Relaxed structures: CdS

Films of CdS were cut with (10-10) or (11-20) faces. Each has the bulk's composition, and bare surfaces. The in-plane lattice was held at the bulk's, and all atoms relaxed.

The (10-10) surface of CdS (P63mc), 14.6 Å film, relaxed in PBE:
16
Lattice="4.1966 0 0 0 6.8282 0 0 0 25.1346" pbc="T T F"
S 2.098 4.19 6.323
Cd 2.098 6.501 7.078
Cd 0 3.506 7.566
S 0 0.891 7.77
S 0 4.314 10.071
Cd 0 0.054 10.234
Cd 2.098 3.499 11.289
S 2.098 0.92 11.407
S 2.098 4.334 13.728
Cd 2.098 0.085 13.846
Cd 0 3.468 14.901
S 0 0.9 15.064
S 0 4.305 17.365
Cd 0 0.092 17.569
Cd 2.098 3.087 18.057
S 2.098 0.776 18.811

The (11-20) surface of CdS (P63mc), 12.6 Å film, relaxed in PBE:
24
Lattice="6.8282 0 0 0 7.2687 0 0 0 23.5088" pbc="T T F"
S 4.26 1.32 6.372
S 0.846 5.949 6.372
Cd 6.603 0.827 6.972
Cd 3.189 6.441 6.972
Cd 3.482 2.442 8.508
Cd 0.068 4.827 8.508
S 0.893 2.395 8.624
S 4.307 4.874 8.624
S 4.312 1.226 10.658
S 0.898 6.043 10.658
Cd 0.063 1.208 10.763
Cd 3.477 6.06 10.763
Cd 3.477 2.426 12.746
Cd 0.063 4.843 12.746
S 0.898 2.408 12.851
S 4.312 4.861 12.851
S 4.307 1.239 14.885
S 0.893 6.03 14.885
Cd 0.068 1.192 15.001
Cd 3.482 6.076 15.001
Cd 3.189 2.807 16.536
Cd 6.603 4.462 16.536
S 0.846 2.315 17.137
S 4.26 4.954 17.137
